Relaxed structures: Zr4Cu4HgGe

Biaxial strain was applied to Zr4Cu4HgGe in the (010) plane. Positive strain is tensile. Indices refer to the conventional cell of the ordered crystal (Cmmm). The atoms and the rest of the lattice relaxed, so that the only stress is the imposed one.

Zr4Cu4HgGe (Cmmm), -1% biaxial strain in the (010) plane, relaxed in PBEsol (GPAW):
{"group": "Cmmm", "cell": {"a": 4.103, "b": 13.228, "c": 6.092}, "sites": [["Cu", "4i", 0, 0.2012, 0], ["Cu", "4j", 0, 0.1994, 0.5], ["Ge", "2d", 0, 0, 0.5], ["Hg", "2a", 0, 0, 0], ["Zr", "8n", 0, 0.3765, 0.2529]]}

Zr4Cu4HgGe (Cmmm), -0.5% biaxial strain in the (010) plane, relaxed in PBEsol (GPAW):
{"group": "Cmmm", "cell": {"a": 4.124, "b": 13.167, "c": 6.122}, "sites": [["Cu", "4i", 0, 0.2013, 0], ["Cu", "4j", 0, 0.1991, 0.5], ["Ge", "2d", 0, 0, 0.5], ["Hg", "2a", 0, 0, 0], ["Zr", "8n", 0, 0.3763, 0.2528]]}

Zr4Cu4HgGe (Cmmm), +0.5% biaxial strain in the (010) plane, relaxed in PBEsol (GPAW):
{"group": "Cmmm", "cell": {"a": 4.165, "b": 13.048, "c": 6.184}, "sites": [["Cu", "4i", 0, 0.2014, 0], ["Cu", "4j", 0, 0.1986, 0.5], ["Ge", "2d", 0, 0, 0.5], ["Hg", "2a", 0, 0, 0], ["Zr", "8n", 0, 0.3758, 0.2527]]}

Zr4Cu4HgGe (Cmmm), +1% biaxial strain in the (010) plane, relaxed in PBEsol (GPAW):
{"group": "Cmmm", "cell": {"a": 4.186, "b": 12.991, "c": 6.215}, "sites": [["Cu", "4i", 0, 0.2015, 0], ["Cu", "4j", 0, 0.1984, 0.5], ["Ge", "2d", 0, 0, 0.5], ["Hg", "2a", 0, 0, 0], ["Zr", "8n", 0, 0.3756, 0.2526]]}

Zr4Cu4HgGe (Cmmm), +1% biaxial strain in the (010) plane, other dimensions held, relaxed in PBEsol (GPAW):
{"group": "Cmmm", "cell": {"a": 4.186, "b": 13.106, "c": 6.215}, "sites": [["Cu", "4i", 0, 0.2015, 0], ["Cu", "4j", 0, 0.1987, 0.5], ["Ge", "2d", 0, 0, 0.5], ["Hg", "2a", 0, 0, 0], ["Zr", "8n", 0, 0.3756, 0.2526]]}
